Relaxed structures: B4N3P

In B4N3P, every B atom was replaced by Al or In. Each began in the structure of B4N3P, and the atoms and the lattice relaxed within its symmetry.

B4N3P (Cm), relaxed in r2SCAN-L (VASP) (doubtful: the result may have an error that comes from the set-up or the analysis):
{"group": "Cm", "cell": {"a": 9.097, "b": 2.733, "c": 4.786, "beta": 100.26}, "sites": [["B", "2a", 0.2444, 0.5, 0.2508], ["B", "2a", 0.2714, 0, 0.7597], ["B", "2a", 0.4857, 0, 0.4576], ["B", "2a", 0.4963, 0.5, 0.0303], ["N", "2a", 0.0609, 0.5, 0.1888], ["N", "2a", 0.3084, 0, 0.4242], ["N", "2a", 0.3201, 0.5, 0.9522], ["P", "2a", 0.063, 0, 0.6865]]}

Al4N3P (Cm), relaxed in r2SCAN (VASP) (doubtful: the result may have an error that comes from the set-up or the analysis):
{"group": "Cm", "cell": {"a": 10.881, "b": 3.273, "c": 5.696, "beta": 100.5}, "sites": [["Al", "2a", 0.2418, 0.5, 0.2467], ["Al", "2a", 0.2789, 0, 0.7597], ["Al", "2a", 0.4811, 0, 0.4525], ["Al", "2a", 0.4971, 0.5, 0.0373], ["N", "2a", 0.0603, 0.5, 0.1866], ["N", "2a", 0.3048, 0, 0.4211], ["N", "2a", 0.3199, 0.5, 0.955], ["P", "2a", 0.0662, 0, 0.691]]}

Al4N3P (Cm), relaxed in PBEsol (Quantum ESPRESSO) (doubtful: the result may have an error that comes from the set-up or the analysis):
{"group": "Cm", "cell": {"a": 10.898, "b": 3.276, "c": 5.701, "beta": 100.52}, "sites": [["Al", "2a", 0.2416, 0.5, 0.2465], ["Al", "2a", 0.2799, 0, 0.7598], ["Al", "2a", 0.4805, 0, 0.4519], ["Al", "2a", 0.4971, 0.5, 0.038], ["N", "2a", 0.0605, 0.5, 0.1863], ["N", "2a", 0.3041, 0, 0.4208], ["N", "2a", 0.3197, 0.5, 0.9553], ["P", "2a", 0.0666, 0, 0.6914]]}

Al4N3P (Cm), relaxed in r2SCAN-L (VASP) (doubtful: the result may have an error that comes from the set-up or the analysis):
{"group": "Cm", "cell": {"a": 10.871, "b": 3.269, "c": 5.689, "beta": 100.46}, "sites": [["Al", "2a", 0.2419, 0.5, 0.2471], ["Al", "2a", 0.2785, 0, 0.7599], ["Al", "2a", 0.4813, 0, 0.4528], ["Al", "2a", 0.497, 0.5, 0.0367], ["N", "2a", 0.0605, 0.5, 0.1863], ["N", "2a", 0.3048, 0, 0.4213], ["N", "2a", 0.3197, 0.5, 0.9551], ["P", "2a", 0.0663, 0, 0.6908]]}

In4N3P (Cm), relaxed in r2SCAN (VASP) (doubtful: the result may have an error that comes from the set-up or the analysis):
{"group": "Cm", "cell": {"a": 12.289, "b": 3.686, "c": 6.4, "beta": 100.26}, "sites": [["In", "2a", 0.0024, 0, 0.9718], ["In", "2a", 0.0155, 0.5, 0.5374], ["In", "2a", 0.2263, 0.5, 0.2416], ["In", "2a", 0.2574, 0, 0.7525], ["N", "2a", 0.1822, 0, 0.0477], ["N", "2a", 0.1944, 0.5, 0.5751], ["N", "2a", 0.4386, 0, 0.8139], ["P", "2a", 0.4331, 0.5, 0.3101]]}

In4N3P (Cm), relaxed in PBEsol (Quantum ESPRESSO) (doubtful: the result may have an error that comes from the set-up or the analysis):
{"group": "Cm", "cell": {"a": 12.228, "b": 3.663, "c": 6.367, "beta": 100.19}, "sites": [["In", "2a", 0.0025, 0, 0.9714], ["In", "2a", 0.016, 0.5, 0.5381], ["In", "2a", 0.2257, 0.5, 0.2414], ["In", "2a", 0.2576, 0, 0.7524], ["N", "2a", 0.1823, 0, 0.0475], ["N", "2a", 0.1948, 0.5, 0.5751], ["N", "2a", 0.4385, 0, 0.8141], ["P", "2a", 0.4327, 0.5, 0.31]]}

In4N3P (Cm), relaxed in r2SCAN-L (VASP) (doubtful: the result may have an error that comes from the set-up or the analysis):
{"group": "Cm", "cell": {"a": 12.323, "b": 3.696, "c": 6.418, "beta": 100.25}, "sites": [["In", "2a", 0.0025, 0, 0.9716], ["In", "2a", 0.0155, 0.5, 0.5372], ["In", "2a", 0.2262, 0.5, 0.2418], ["In", "2a", 0.2574, 0, 0.7527], ["N", "2a", 0.1823, 0, 0.0479], ["N", "2a", 0.1945, 0.5, 0.5752], ["N", "2a", 0.4386, 0, 0.8138], ["P", "2a", 0.433, 0.5, 0.3098]]}
